Relaxed structures: Cd4GeSiO8

The amount of F in Cd4GeSiO8 was varied, by putting it in place of one O atom (site 3 of 4) in cells of 28 and 14 atoms. In each cell the atoms and the lattice relaxed.

F substituting for O (site 3 of 4) in Cd4GeSiO8 (P3m1), 6.25% F, relaxed in PBEsol (GPAW):
28
Lattice="6.4457 0 0 -3.2229 5.5821 0 0 0 10.7347" pbc="T T T"
Si 3.223 1.861 0.364
O 1.89 1.091 1.06
O 4.556 1.091 1.06
O 3.223 3.4 1.06
O 0 3.721 1.402
Cd 3.223 0.001 2.611
Cd 1.612 2.791 2.611
Cd 4.834 2.791 2.611
O 0 2.094 4.159
O -1.409 4.535 4.159
O 1.409 4.535 4.159
F 3.223 1.861 4.311
Ge 0 3.721 4.994
Cd 0 0 5.255
Si 3.223 1.861 5.978
O 1.87 1.08 6.502
O 4.575 1.08 6.502
O 3.223 3.423 6.502
O 0 3.721 6.769
Cd -1.611 2.791 8.103
Cd 1.611 2.791 8.103
Cd 0 5.581 8.103
O 3.223 1.861 9.45
O 0 2.09 9.588
O -1.413 4.537 9.588
O 1.413 4.537 9.588
Ge 0 3.721 10.377
Cd 0 0 10.687

F substituting for O (site 3 of 4) in Cd4GeSiO8 (P3m1), 12.5% F, relaxed in PBEsol (GPAW):
14
Lattice="0 0 5.5257 6.4166 0 0 -3.2083 5.5569 0" pbc="T T T"
Si 3.208 1.852 0.613
O 1.852 1.069 1.139
O 4.565 1.069 1.139
O 3.208 3.419 1.139
O 0 3.705 1.377
Cd -1.578 2.794 2.724
Cd 1.578 2.794 2.724
Cd 0 5.526 2.724
O 0 2.081 4.288
O -1.406 4.516 4.288
O 1.406 4.516 4.288
F 3.208 1.852 4.475
Ge 0 3.705 5.125
Cd 0 0 5.399
